Magnetic moments of Ho3Co2Si3 (Cmcm)

The starting structure is Materials Project mp-1212311.

VASP relaxed the atoms and the lattice in PBE, with PBE PAW potentials (Si, Co, Ho_3), a 520 eV cutoff, Gaussian smearing of 0.1 eV and 7×7×2 k-points along the computed cell's own vectors. The spins are collinear and spin–orbit coupling is left out, so no moment has an orbital part. An atom's moment is the part within a sphere round it, so the atoms' moments needn't add up to the cell's. In a test, a search of spin orders like the one below ended with antiparallel spins for three in four known antiferromagnets, and with parallel ones for seven in eight ferromagnets.

Computing times, on virtual CPUs of a shared server
Method | k-points | Work | Runs | Total CPU time
PBE (VASP) | 7×7×2 | 1 cell of 16 atoms, relaxed | 5 | 3.7 h
A total includes any relaxation, mostly from another method's geometry, and further runs for band edges, spin states, other properties or references, whose cells and meshes can differ.

The 4f electrons of Ho are frozen in the core, as in Ho³⁺, so no computed moment includes theirs. By Hund's rules the free ion has 10 μB, from spin and orbit together, and a crystal's field can lower that. The PBE formation energy is against the pure elements, each relaxed by the same method, and has no fitted corrections. In a test on known compounds, such values lay typically 0.05 eV per atom from measured enthalpies, and over 0.18 in one case of ten. It doesn't show whether the crystal is stable against other compounds.

The crystal is orthorhombic, Cmcm (No. 63), with a = 4.080 Å, b = 10.380 Å, c = 13.525 Å. These and the sites are of the conventional cell, and the computed one has 16 atoms.

Element | Site | Position | Spin moment in PBE, without the 4f electrons of Ho (μB)
Si | 4c | 0, 0.3314, 1/4 | 0.00
Si | 8f | 0, 0.6194, 0.0402 | 0.00
Co | 8f | 0, 0.2147, 0.0799 | 0.11
Ho | 4c | 0, 0.6383, 1/4 | −0.01
Ho | 8f | 0, 0.0812, 0.6120 | 0.00

Net spin moment of the 16-atom cell, without the 4f electrons of Ho: PBE gives 0.44 μB
Formation energy: PBE gives −0.755 eV/atom
Volume: PBE gives 17.90 Å³ per atom

In PBE the state given has parallel spins, and no gap or one of under 0.1 eV. Its spins started with sizes of 2.5 μB on Co. The crystal was first relaxed from a start with parallel spins, and two other patterns of signs were then tried at that geometry. The first state is the one given. The nearest other had antiparallel spins that cancel, and lay within 1 meV per atom of Co of it, above or below. So small a difference leaves the true order open. The relaxation kept the symmetry of the atoms and their starting spins. Any distortions of under 0.02 Å were then averaged out.